Crystal record: SnBi2HfO6 (R3)

This crystal was modelled from CaBi2HfO6 (R3) by replacing Ca by Sn.

VASP relaxed the cell in r2SCAN, with PBE PAW potentials (O, Sn_d, Hf_pv, Bi_d), a 520 eV cutoff, Gaussian smearing of 0.02 eV. A copy was also relaxed with the hybrid HSE06 (VASP) and PBEsol (VASP).

Computing times, on virtual CPUs of a shared Intel Xeon server
Method | k-points | One run
r2SCAN (VASP) | 5×5×5 | 4.6 min on 1 CPU
PBEsol (VASP) | 5×5×5 | 2.3 min on 1 CPU
mBJ (VASP) | 5×5×5 | 2.8 min on 1 CPU
r2SCANh (VASP) | 3×3×3 | 3.5 min on 8 CPUs
HSE06 (VASP) | 3×3×3 | 7 min on 16 CPUs
One run is the wall time to compute the 10-atom cell from scratch, at fixed geometry with those k-points, plus any analysis of its bands, orbitals and charges, which differs between methods. Semilocal runs correct the energies, forces and stresses of HSE06 (VASP) for a coarse k-mesh, and a single run's time leaves them out.

Spin-orbit coupling is left out of the properties listed below, though the crystal holds Bi. A static permittivity above about 25 can be sensitive to the pseudopotential for Hf. Programs then differ by 10 to 40%, and two that agree can share an error. The HSE06 k-mesh is coarse, which can put its gap about 0.05 eV off.

Trigonal, R3 (No. 146, hexagonal axes), with a = 6.028 Å, c = 14.326 Å
O 9b (0.4201, 0.0083, 0.2259), 9b (0.0734, 0.6505, 0.0569)
Sn 3a (0, 0, 0.0097)
Hf 3a (0, 0, 0.4971)
Bi 3a (0, 0, 0.7787), 3a (0, 0, 0.2776)

Hf has 6 O at 2.06 to 2.16 Å; Sn has 6 O at 2.44 to 2.45 Å; Bi has 6 O at 2.22 to 2.62 Å.

At 0 K, r2SCAN finds almost no stiffness against one strain, though PBEsol finds no imaginary vibration at the zone centre.

Band gap (eV): r2SCAN gives 1.87, HSE06 gives 2.57, PBEsol gives 1.46
Formation energy (eV/atom): r2SCAN gives −1.939, HSE06 gives −1.777, PBEsol gives −1.883
Volume per atom (Å³): r2SCAN gives 15.03, HSE06 gives 15.23, PBEsol gives 14.88
Mean static permittivity: PBEsol gives 60.7
Bulk modulus (GPa): PBEsol gives 76
Harmonic-mean electron mass (m_e): r2SCAN gives 0.659, PBEsol gives 0.709

In r2SCAN the gap is indirect; the valence edge is mainly O p and Sn s. TASK in the program GPAW has no result, as it didn't converge within the allowed steps.